Computed properties of TiWCu2 (Pmm2)

TiWCu2 was derived from TiTaCu2 (Pmm2; itself made from Ti by substitution) by replacing Ta by W.

How was it computed?
GPAW relaxed the cell in PBE, with GPAW's PBE PAW data sets, plane waves to 550 eV, Gaussian smearing of 0.1 eV. A copy was also relaxed with optB86b-vdW (VASP).

Computing times, on virtual CPUs of a shared server
Method | k-points | One run
PBE (GPAW) | 13×8×8 | 1.8 min on 2 CPUs
optB86b-vdW (VASP) | 13×8×8 | not given
SCAN (VASP) | 13×8×8 | not given
One run is the wall time to compute the 4-atom cell from scratch, at fixed geometry with those k-points, plus any analysis of its bands, orbitals and charges, which differs between methods.

A machine-learned potential finds that this structure, once disturbed, distorts and gains at least 91 meV per atom. The density of states is a broadened average over interpolated bands, and can be 20% or more from the value at the Fermi level itself. The Fermi velocity is from interpolated bands, which at times puts it 10 to 20% too low.

What does the calculation predict?
Property | PBE | optB86b-vdW
Formation energy (eV/atom) | 0.227 | n/a
Volume per atom (Å³) | 14.39 | 14.03
Density of states at E_F (states/eV per atom) | 0.81 | 0.80
Mean Fermi velocity (10⁵ m/s) | 3.7 | 3.8

It has no band gap in PBE, and the states at the Fermi level are mainly W d and Ti d. The machine-learned potential PET-OMat-S has no result, as its cell changes shape by over a third as it relaxes.

What is known of its stability?
In PBE it is unstable against its elements.

Where are the atoms?
The crystal is orthorhombic (Pmm2). Its primitive cell in extended XYZ format, in Å:
4
Lattice="2.6806 0 0 0 4.5793 0 0 0 4.6901" pbc="T T T"
Ti 0 0 3.914
Cu 1.34 2.29 3.096
Cu 0 2.29 0.804
W 1.34 0 1.567